Relaxed structures: MgHf2Ga9

One point defect at a time was put into MgHf2Ga9: Hf vacancy; Ga-on-Hf antisite. The perfect cell has 24 atoms. Its lattice was held, and the atoms relaxed.

MgHf2Ga9 (P4/mmm), relaxed in PBEsol:
{"group": "P4/mmm", "cell": {"a": 4.061, "c": 12.263}, "sites": [["Ga", "1c", 0.5, 0.5, 0], ["Ga", "2e", 0, 0.5, 0.5], ["Ga", "2h", 0.5, 0.5, 0.3335], ["Ga", "4i", 0, 0.5, 0.1671], ["Hf", "2g", 0, 0, 0.3395], ["Mg", "1a", 0, 0, 0]]}

MgHf2Ga9 (P4/mmm), relaxed in r2SCAN:
{"group": "P4/mmm", "cell": {"a": 4.076, "c": 12.301}, "sites": [["Ga", "1c", 0.5, 0.5, 0], ["Ga", "2e", 0, 0.5, 0.5], ["Ga", "2h", 0.5, 0.5, 0.3332], ["Ga", "4i", 0, 0.5, 0.166], ["Hf", "2g", 0, 0, 0.3387], ["Mg", "1a", 0, 0, 0]]}

A neutral Hf vacancy in MgHf2Ga9 (P4/mmm), 24-atom cell, relaxed in PBEsol:
{"group": "I4mm", "cell": {"a": 5.743, "c": 24.526}, "sites": [["Ga", "4b", 0, 0.5, 0], ["Ga", "4b", 0, 0.5, 0.1677], ["Ga", "4b", 0, 0.5, 0.3307], ["Ga", "8c", 0.2409, 0.2409, 0.2458], ["Ga", "8c", 0.2414, 0.2414, 0.0878], ["Ga", "8c", 0.248, 0.248, 0.9162], ["Hf", "2a", 0, 0, 0.3299], ["Hf", "2a", 0, 0, 0.6703], ["Hf", "2a", 0, 0, 0.8293], ["Mg", "2a", 0, 0, 0.0012], ["Mg", "2a", 0, 0, 0.5033]]}

A neutral Hf vacancy in MgHf2Ga9 (P4/mmm), 24-atom cell, relaxed in r2SCAN:
{"group": "I4mm", "cell": {"a": 5.764, "c": 24.601}, "sites": [["Ga", "4b", 0, 0.5, 0.1673], ["Ga", "4b", 0, 0.5, 0.331], ["Ga", "4b", 0, 0.5, 0.4997], ["Ga", "8c", 0.2406, 0.2406, 0.2456], ["Ga", "8c", 0.2408, 0.2408, 0.0874], ["Ga", "8c", 0.2482, 0.2482, 0.9169], ["Hf", "2a", 0, 0, 0.33], ["Hf", "2a", 0, 0, 0.6698], ["Hf", "2a", 0, 0, 0.8297], ["Mg", "2a", 0, 0, 0.0013], ["Mg", "2a", 0, 0, 0.5039]]}

A neutral Ga-on-Hf antisite in MgHf2Ga9 (P4/mmm), 24-atom cell, relaxed in PBEsol:
24
Lattice="-4.0612 4.0612 0 -4.0612 -4.0612 0 4.0612 0 12.2631" pbc="T T T"
Ga -2.051 -2.032 0.01
Ga -2.042 2.034 0.012
Mg -0.02 -0.006 0.068
Ga -4.072 -1.969 2.061
Ga -6.054 0.005 2.067
Ga -2.087 0.008 2.082
Ga -4.076 1.997 2.087
Ga 0.018 0.064 3.938
Ga -2.013 -1.996 4.153
Ga -2.059 2.041 4.152
Hf -4.079 -0.001 4.262
Ga -0.018 -1.97 6.123
Ga -1.986 -0.001 6.123
Ga 1.951 -0.002 6.124
Ga -0.018 1.967 6.125
Ga -2.05 -2.035 8.183
Hf -4.081 -0.005 8.153
Hf -0.02 -0.006 8.163
Ga -2.051 2.025 8.184
Ga -0.019 -2.061 10.245
Ga -2.077 -0.003 10.244
Ga 2.04 -0.002 10.242
Ga -0.018 2.056 10.241
Mg -0.01 0.011 12.208
